Relaxed structures: K2NbRuO6

In K2NbRuO6, every Nb atom was replaced by Hf, Ta or Bi. Each began in the structure of K2NbRuO6, and the atoms and the lattice relaxed within its symmetry.

K2NbRuO6 (Fm-3m), relaxed in TM (VASP):
{"group": "Fm-3m", "cell": {"a": 7.885}, "sites": [["K", "8c", 0.25, 0.25, 0.25], ["Nb", "4b", 0, 0, 0.5], ["O", "24e", 0, 0, 0.2475], ["Ru", "4a", 0, 0, 0]]}

K2HfRuO6 (Fm-3m), spin-polarized, relaxed in TM (VASP) (doubtful):
{"group": "Fm-3m", "cell": {"a": 7.98}, "sites": [["Hf", "4b", 0, 0, 0.5], ["K", "8c", 0.25, 0.25, 0.25], ["O", "24e", 0, 0, 0.2412], ["Ru", "4a", 0, 0, 0]]}

K2TaRuO6 (Fm-3m), spin-polarized, not the ground state, relaxed in TM (VASP) (doubtful):
{"group": "Fm-3m", "cell": {"a": 7.9}, "sites": [["K", "8c", 0.25, 0.25, 0.25], ["O", "24e", 0, 0, 0.248], ["Ru", "4a", 0, 0, 0], ["Ta", "4b", 0, 0, 0.5]]}

K2BiRuO6 (Fm-3m), spin-polarized, unstable to distortion according to a learned potential, relaxed in TM (VASP):
{"group": "Fm-3m", "cell": {"a": 8.365}, "sites": [["Bi", "4b", 0, 0, 0.5], ["K", "8c", 0.25, 0.25, 0.25], ["O", "24e", 0, 0, 0.2274], ["Ru", "4a", 0, 0, 0]]}

K2HfRuO6 (Fm-3m), held on the lattice of K2NbRuO6, relaxed in r2SCAN (VASP):
{"group": "Fm-3m", "cell": {"a": 7.864}, "sites": [["Hf", "4b", 0, 0, 0.5], ["K", "8c", 0.25, 0.25, 0.25], ["O", "24e", 0, 0, 0.2408], ["Ru", "4a", 0, 0, 0]]}

K2HfRuO6 (Fm-3m), held on the lattice of K2NbRuO6, relaxed in PBEsol (VASP):
{"group": "Fm-3m", "cell": {"a": 7.833}, "sites": [["Hf", "4b", 0, 0, 0.5], ["K", "8c", 0.25, 0.25, 0.25], ["O", "24e", 0, 0, 0.2406], ["Ru", "4a", 0, 0, 0]]}

K2HfRuO6 (Fm-3m), held on the lattice of K2NbRuO6, relaxed in TM (VASP):
{"group": "Fm-3m", "cell": {"a": 7.885}, "sites": [["Hf", "4b", 0, 0, 0.5], ["K", "8c", 0.25, 0.25, 0.25], ["O", "24e", 0, 0, 0.2412], ["Ru", "4a", 0, 0, 0]]}
